Relaxed structures: GeSiCSn

In GeSiCSn, one Ge atom in 8 (3-fold site) was replaced by Ga, Sb or Bi. All runs used one cell of 32 atoms, in which the atoms and the lattice relaxed.

GeSiCSn (R3m), relaxed in PBE (GPAW):
{"group": "R3m", "cell": {"a": 3.723, "c": 38.037}, "sites": [["C", "3a", 0, 0, 0.4366], ["C", "3a", 0, 0, 0.9395], ["Ge", "3a", 0, 0, 0.1971], ["Ge", "3a", 0, 0, 0.681], ["Si", "3a", 0, 0, 0.2607], ["Si", "3a", 0, 0, 0.99], ["Sn", "3a", 0, 0, 0.4942], ["Sn", "3a", 0, 0, 0.751]]}

Ga substituting for Ge (3-fold site) in GeSiCSn (R3m), 1 in 8, relaxed in PBE (GPAW):
{"group": "R3m", "cell": {"a": 7.393, "c": 38.425}, "sites": [["C", "3a", 0, 0, 0.0601], ["C", "3a", 0, 0, 0.563], ["C", "9b", 0.1667, 0.3333, 0.8965], ["C", "9b", 0.1697, 0.3394, 0.3942], ["Ga", "3a", 0, 0, 0.3174], ["Ge", "3a", 0, 0, 0.8025], ["Ge", "9b", 0.0031, 0.5016, 0.8025], ["Ge", "9b", 0.0032, 0.5016, 0.3187], ["Si", "3a", 0, 0, 0.0098], ["Si", "3a", 0, 0, 0.7397], ["Si", "9b", 0.0032, 0.5016, 0.0109], ["Si", "9b", 0.0033, 0.5016, 0.7391], ["Sn", "3a", 0, 0, 0.2496], ["Sn", "3a", 0, 0, 0.5057], ["Sn", "9b", 0.0018, 0.5009, 0.5064], ["Sn", "9b", 0.1668, 0.3336, 0.5823]]}

Sb substituting for Ge (3-fold site) in GeSiCSn (R3m), 1 in 8, relaxed in PBE (GPAW):
{"group": "R3m", "cell": {"a": 7.575, "c": 37.865}, "sites": [["C", "3a", 0, 0, 0.4344], ["C", "3a", 0, 0, 0.9371], ["C", "9b", 0.1697, 0.3395, 0.7716], ["C", "9b", 0.1904, 0.3809, 0.2719], ["Ge", "3a", 0, 0, 0.2026], ["Ge", "9b", 0.0049, 0.5024, 0.679], ["Ge", "9b", 0.0063, 0.5031, 0.1955], ["Sb", "3a", 0, 0, 0.6849], ["Si", "3a", 0, 0, 0.2677], ["Si", "3a", 0, 0, 0.9868], ["Si", "9b", 0.0124, 0.5062, 0.9872], ["Si", "9b", 0.0351, 0.5176, 0.2592], ["Sn", "3a", 0, 0, 0.4921], ["Sn", "3a", 0, 0, 0.7584], ["Sn", "9b", 0.0006, 0.5003, 0.7507], ["Sn", "9b", 0.1725, 0.345, 0.8301]]}

Bi substituting for Ge (3-fold site) in GeSiCSn (R3m), 1 in 8, relaxed in PBE (GPAW):
{"group": "R3m", "cell": {"a": 7.587, "c": 37.992}, "sites": [["Bi", "3a", 0, 0, 0.3144], ["C", "3a", 0, 0, 0.063], ["C", "3a", 0, 0, 0.5656], ["C", "9b", 0.0074, 0.5037, 0.5612], ["C", "9b", 0.0484, 0.5242, 0.0619], ["Ge", "3a", 0, 0, 0.7965], ["Ge", "9b", 0.1691, 0.3383, 0.6545], ["Ge", "9b", 0.1699, 0.3398, 0.1379], ["Si", "3a", 0, 0, 0.0133], ["Si", "3a", 0, 0, 0.7318], ["Si", "9b", 0.176, 0.352, 0.3471], ["Si", "9b", 0.1849, 0.3698, 0.0744], ["Sn", "3a", 0, 0, 0.2401], ["Sn", "3a", 0, 0, 0.5081], ["Sn", "9b", 0.0141, 0.507, 0.5029], ["Sn", "9b", 0.1671, 0.3341, 0.5826]]}
